Mg3Te2S (Cm)

Mg3Te2S was modelled from MgTe (R-3m) by replacing 33.3% of the Te by S in an ordered pattern.

How was it computed?
We optimised the atoms and lattice with plane-wave rVV10 in our DFT code, keeping the symmetry. For comparison we relaxed it with the hybrid HSE06+D3(BJ) (our DFT code) and the machine-learned potential PET-OMAD-S+D3(BJ).

Computing times, on virtual CPUs of a shared AMD EPYC server
Method | k-points | One run
rVV10 (our DFT code) | 4×4×4 | 76 s on 1 CPU
r2SCAN+D3(BJ) (VASP) | 4×4×4 | not given
B3PW91 (VASP) | 2×2×2 | not given
HSE06+D3(BJ) (our DFT code) | 3×3×3 | 88 s on 2 CPUs
HSE06+D3(BJ) (VASP) | 3×3×3 | not given
PET-OMAD-S+D3(BJ) | n/a | under 1 s on 1 CPU
One run is the wall time to compute the 12-atom cell from scratch, at fixed geometry with those k-points, plus any analysis of its bands, orbitals and charges, which differs between methods. Semilocal runs correct the energies, forces and stresses of HSE06+D3(BJ) (our DFT code) and HSE06+D3(BJ) (VASP) for a coarse k-mesh, and a single run's time leaves them out.

Spin-orbit coupling is left out of the properties listed below, though the crystal holds Te. The formation energy's elemental references include the S8 molecule. HSE06+D3(BJ) (our DFT code): In tests on layered crystals, this functional made a layer's own lattice about 1% too small, and put the layers about 3% too close. The HSE06+D3(BJ) k-mesh is coarse, which can put its gap about 0.05 eV off. The geometry comes from the rVV10 functional, which tends to make lattice constants too large, by up to about 3%.

Where are the atoms?
The crystal is monoclinic, Cm (No. 8), with a = 7.785 Å, b = 13.493 Å, c = 7.363 Å, β = 110.5°. Its sites are Mg 4b (0.450, 0.3346, 0.353), 2a (0.458, 0, 0.367), 4b (0.235, 0.3206, 0.673), 2a (0.203, 0, 0.675); S 4b (0.071, 0.1659, 0.717); Te 2a (0.595, 0, 0.780), 4b (0.075, 0.3326, 0.230), 2a (0.082, 0, 0.231).

What does the calculation predict?
Property | rVV10 | HSE06+D3(BJ) | PET-OMAD-S+D3(BJ)
Band gap (eV) | 1.55 | 2.61 | n/a
Formation energy (eV/atom) | −0.983 | −1.088 | −0.914
Volume per atom (Å³) | 30.18 | 27.65 | 27.18
Bulk modulus (GPa) | 22 | 28 | 28
Harmonic-mean electron mass (m_e) | 0.219 | 0.242 | n/a

In rVV10 the gap is direct in this ordered cell; the valence edge is mainly Te p; the conduction edge is mainly Mg s.

What is known of its stability?
At 0 K, rVV10 finds no imaginary vibration at the zone centre. Its rVV10 energy of mixing from MgTe and MgS in the R-3m structure is +32 meV/atom.